Crystal record: Ru3Ge (P63/mmc)

Ru3Ge was modelled from Fe3Ge (P63/mmc) by replacing Fe by Ru.

How was it computed?
The geometry is from r2SCAN (our DFT code, 500 eV cutoff) under symmetry constraints. Values from the hybrid HSE06 (our DFT code), the machine-learned potential MACE-MPA-0 and LDA (our DFT code) follow a separate relaxation.

Computing times, on virtual CPUs of a shared AMD EPYC server
Method | k-points | One run
r2SCAN (our DFT code) | 9×9×9 | 61 s on 1 CPU
r2SCAN (VASP) | 9×9×9 | not given
LDA (our DFT code) | 9×9×9 | 22 s on 1 CPU
TASK (VASP) | 9×9×9 | not given
r2SCAN (our DFT code, second run) | 9×9×9 | 40 s on 1 CPU
HSE06 (our DFT code) | 7×7×7 | 76 s on 6 CPUs
MACE-MPA-0 | n/a | under 1 s on 1 CPU
One run is the wall time to compute the 8-atom cell from scratch, at fixed geometry with those k-points, plus any analysis of its bands, orbitals and charges, which differs between methods.

A machine-learned potential finds that this structure, once disturbed, distorts and gains at least 60 meV per atom. HSE06 tends to make a metal's bands too wide and its moments too large, so a GGA is often nearer to measurement. The density of states is a broadened average over interpolated bands, and can be 20% or more from the value at the Fermi level itself.

What does the calculation predict?
Property | Method and value
Formation energy (eV/atom) | r2SCAN gives 0.141, HSE06 gives 0.099, MACE-MPA-0 gives 0.052, LDA gives 0.124
Volume per atom (Å³) | r2SCAN gives 13.74, HSE06 gives 13.50, MACE-MPA-0 gives 14.06, LDA gives 13.32
Bulk modulus (GPa) | MACE-MPA-0 gives 273
Density of states at E_F (states/eV per atom) | r2SCAN gives 1.43, HSE06 gives 0.96, LDA gives 1.45
Highest phonon at Γ (cm⁻¹) | HSE06 gives 268, MACE-MPA-0 gives 212, LDA gives 265

It has no band gap in r2SCAN, and the states at the Fermi level are mainly Ru d. It has none in HSE06 either.

What is known of its stability?
At 0 K, LDA finds it unstable, with imaginary vibration at the zone centre (down to 117i cm⁻¹). In r2SCAN it is unstable against its elements.

Where are the atoms?
{"space_group": "P63/mmc (No. 194)", "abc_angstrom": [5.461, 5.461, 4.256], "angles": [90, 90, 120], "sites": [["Ru", "6h", 0.1693, 0.3386, 0.25], ["Ge", "2d", 0.6667, 0.3333, 0.25]]}